Relaxed structures: GeSi7C2

Biaxial strain was applied to GeSi7C2 in the (11-20) plane. Positive strain is tensile. Indices refer to the conventional cell of the ordered crystal (R3m). The atoms and the rest of the lattice relaxed, so that the only stress is the imposed one.

GeSi7C2 (R3m), -0.5% biaxial strain in the (11-20) plane, relaxed in r2SCAN (VASP):
{"group": "Cm", "cell": {"a": 6.158, "b": 3.583, "c": 14.895, "beta": 97.92}, "sites": [["C", "2a", 0.1955, 0.5, 0.0855], ["C", "2a", 0.3033, 0, 0.9095], ["Ge", "2a", 0.1502, 0.5, 0.9507], ["Si", "2a", 0.0404, 0, 0.1225], ["Si", "2a", 0.0933, 0, 0.2804], ["Si", "2a", 0.2605, 0, 0.7811], ["Si", "2a", 0.3543, 0.5, 0.561], ["Si", "2a", 0.4051, 0.5, 0.7182], ["Si", "2a", 0.448, 0, 0.3418], ["Si", "2a", 0.4994, 0, 0.4994]]}

GeSi7C2 (R3m), -0.5% biaxial strain in the (11-20) plane, relaxed in PBEsol (VASP):
{"group": "Cm", "cell": {"a": 6.109, "b": 3.559, "c": 14.963, "beta": 97.82}, "sites": [["C", "2a", 0.1953, 0.5, 0.0853], ["C", "2a", 0.3033, 0, 0.9109], ["Ge", "2a", 0.1502, 0.5, 0.9512], ["Si", "2a", 0.0402, 0, 0.1208], ["Si", "2a", 0.093, 0, 0.2782], ["Si", "2a", 0.261, 0, 0.7835], ["Si", "2a", 0.3548, 0.5, 0.5622], ["Si", "2a", 0.4045, 0.5, 0.7182], ["Si", "2a", 0.4488, 0, 0.3416], ["Si", "2a", 0.4989, 0, 0.4982]]}

GeSi7C2 (R3m), -1% biaxial strain in the (11-20) plane, relaxed in r2SCAN (VASP):
{"group": "Cm", "cell": {"a": 6.127, "b": 3.593, "c": 14.821, "beta": 97.92}, "sites": [["C", "2a", 0.1957, 0.5, 0.0857], ["C", "2a", 0.3032, 0, 0.9097], ["Ge", "2a", 0.15, 0.5, 0.9506], ["Si", "2a", 0.0401, 0, 0.1224], ["Si", "2a", 0.0934, 0, 0.2804], ["Si", "2a", 0.2605, 0, 0.7811], ["Si", "2a", 0.3549, 0.5, 0.5609], ["Si", "2a", 0.4041, 0.5, 0.7182], ["Si", "2a", 0.449, 0, 0.3416], ["Si", "2a", 0.4991, 0, 0.4994]]}

GeSi7C2 (R3m), -1% biaxial strain in the (11-20) plane, relaxed in PBEsol (VASP):
{"group": "Cm", "cell": {"a": 6.079, "b": 3.574, "c": 14.888, "beta": 97.82}, "sites": [["C", "2a", 0.1956, 0.5, 0.0855], ["C", "2a", 0.3029, 0, 0.9111], ["Ge", "2a", 0.1501, 0.5, 0.9511], ["Si", "2a", 0.0402, 0, 0.1207], ["Si", "2a", 0.0934, 0, 0.2782], ["Si", "2a", 0.2606, 0, 0.7833], ["Si", "2a", 0.3557, 0.5, 0.562], ["Si", "2a", 0.4026, 0.5, 0.7182], ["Si", "2a", 0.4506, 0, 0.3415], ["Si", "2a", 0.4984, 0, 0.4983]]}

GeSi7C2 (R3m), -1.5% biaxial strain in the (11-20) plane, relaxed in r2SCAN (VASP):
{"group": "Cm", "cell": {"a": 6.096, "b": 3.605, "c": 14.746, "beta": 97.92}, "sites": [["C", "2a", 0.1959, 0.5, 0.086], ["C", "2a", 0.3028, 0, 0.91], ["Ge", "2a", 0.1497, 0.5, 0.9506], ["Si", "2a", 0.0399, 0, 0.1223], ["Si", "2a", 0.0936, 0, 0.2804], ["Si", "2a", 0.2602, 0, 0.781], ["Si", "2a", 0.356, 0.5, 0.5608], ["Si", "2a", 0.4025, 0.5, 0.7182], ["Si", "2a", 0.4504, 0, 0.3415], ["Si", "2a", 0.499, 0, 0.4993]]}

GeSi7C2 (R3m), -1.5% biaxial strain in the (11-20) plane, relaxed in PBEsol (VASP):
{"group": "Cm", "cell": {"a": 6.048, "b": 3.589, "c": 14.813, "beta": 97.82}, "sites": [["C", "2a", 0.1959, 0.5, 0.0857], ["C", "2a", 0.3024, 0, 0.9113], ["Ge", "2a", 0.1499, 0.5, 0.951], ["Si", "2a", 0.0403, 0, 0.1206], ["Si", "2a", 0.0939, 0, 0.2783], ["Si", "2a", 0.26, 0, 0.7832], ["Si", "2a", 0.3566, 0.5, 0.5618], ["Si", "2a", 0.4006, 0.5, 0.7183], ["Si", "2a", 0.4524, 0, 0.3414], ["Si", "2a", 0.498, 0, 0.4983]]}

GeSi7C2 (R3m), -1.5% biaxial strain in the (11-20) plane, other dimensions held, relaxed in r2SCAN (VASP):
{"group": "Cm", "cell": {"a": 6.096, "b": 3.573, "c": 14.746, "beta": 97.92}, "sites": [["C", "2a", 0.1957, 0.5, 0.086], ["C", "2a", 0.303, 0, 0.9101], ["Ge", "2a", 0.15, 0.5, 0.9507], ["Si", "2a", 0.0402, 0, 0.1222], ["Si", "2a", 0.0934, 0, 0.28], ["Si", "2a", 0.2602, 0, 0.7813], ["Si", "2a", 0.3553, 0.5, 0.561], ["Si", "2a", 0.4037, 0.5, 0.7181], ["Si", "2a", 0.4492, 0, 0.3416], ["Si", "2a", 0.4993, 0, 0.4991]]}

GeSi7C2 (R3m), -1.5% biaxial strain in the (11-20) plane, other dimensions held, relaxed in PBEsol (VASP):
{"group": "Cm", "cell": {"a": 6.048, "b": 3.545, "c": 14.813, "beta": 97.82}, "sites": [["C", "2a", 0.1956, 0.5, 0.0857], ["C", "2a", 0.303, 0, 0.9116], ["Ge", "2a", 0.1501, 0.5, 0.9512], ["Si", "2a", 0.0404, 0, 0.1204], ["Si", "2a", 0.0935, 0, 0.2777], ["Si", "2a", 0.2605, 0, 0.7837], ["Si", "2a", 0.3553, 0.5, 0.5622], ["Si", "2a", 0.4029, 0.5, 0.7181], ["Si", "2a", 0.4505, 0, 0.3415], ["Si", "2a", 0.4983, 0, 0.4979]]}
